Relaxed structures: KCaCO3F

In KCaCO3F, every K atom was replaced by Li, Na or Cs. Each began in the structure of KCaCO3F, and the atoms and the lattice relaxed within its symmetry.

KCaCO3F (P-6m2), relaxed in HSE06 (VASP):
{"group": "P-6m2", "cell": {"a": 5.119, "c": 4.481}, "sites": [["C", "1f", "2/3", "1/3", 0.5], ["Ca", "1d", "1/3", "2/3", 0.5], ["F", "1c", "1/3", "2/3", 0], ["K", "1a", 0, 0, 0], ["O", "3k", 0.3771, 0.1885, 0.5]]}

LiCaCO3F (P-6m2), unstable to distortion according to a learned potential, relaxed in PBEsol (VASP):
{"group": "P-6m2", "cell": {"a": 4.963, "c": 4.228}, "sites": [["C", "1f", "2/3", "1/3", 0.5], ["Ca", "1d", "1/3", "2/3", 0.5], ["F", "1c", "1/3", "2/3", 0], ["Li", "1a", 0, 0, 0], ["O", "3k", 0.3651, 0.1826, 0.5]]}

LiCaCO3F (P-6m2), unstable to distortion according to a learned potential, relaxed in r2SCAN (VASP):
{"group": "P-6m2", "cell": {"a": 4.976, "c": 4.248}, "sites": [["C", "1f", "2/3", "1/3", 0.5], ["Ca", "1d", "1/3", "2/3", 0.5], ["F", "1c", "1/3", "2/3", 0], ["Li", "1a", 0, 0, 0], ["O", "3k", 0.3666, 0.1833, 0.5]]}

NaCaCO3F (P-6m2), unstable to distortion according to a learned potential, relaxed in PBEsol (VASP):
{"group": "P-6m2", "cell": {"a": 5.001, "c": 4.294}, "sites": [["C", "1f", "2/3", "1/3", 0.5], ["Ca", "1d", "1/3", "2/3", 0.5], ["F", "1c", "1/3", "2/3", 0], ["Na", "1a", 0, 0, 0], ["O", "3k", 0.3677, 0.1838, 0.5]]}

NaCaCO3F (P-6m2), unstable to distortion according to a learned potential, relaxed in r2SCAN (VASP):
{"group": "P-6m2", "cell": {"a": 5.005, "c": 4.305}, "sites": [["C", "1f", "2/3", "1/3", 0.5], ["Ca", "1d", "1/3", "2/3", 0.5], ["F", "1c", "1/3", "2/3", 0], ["Na", "1a", 0, 0, 0], ["O", "3k", 0.3686, 0.1843, 0.5]]}

CsCaCO3F (P-6m2), unstable to distortion according to a learned potential, relaxed in HSE06 (VASP):
{"group": "P-6m2", "cell": {"a": 5.255, "c": 4.799}, "sites": [["C", "1f", "2/3", "1/3", 0.5], ["Ca", "1d", "1/3", "2/3", 0.5], ["Cs", "1a", 0, 0, 0], ["F", "1c", "1/3", "2/3", 0], ["O", "3k", 0.3847, 0.1923, 0.5]]}

CsCaCO3F (P-6m2), unstable to distortion according to a learned potential, relaxed in PBEsol (VASP):
{"group": "P-6m2", "cell": {"a": 5.203, "c": 4.748}, "sites": [["C", "1f", "2/3", "1/3", 0.5], ["Ca", "1d", "1/3", "2/3", 0.5], ["Cs", "1a", 0, 0, 0], ["F", "1c", "1/3", "2/3", 0], ["O", "3k", 0.3798, 0.1899, 0.5]]}
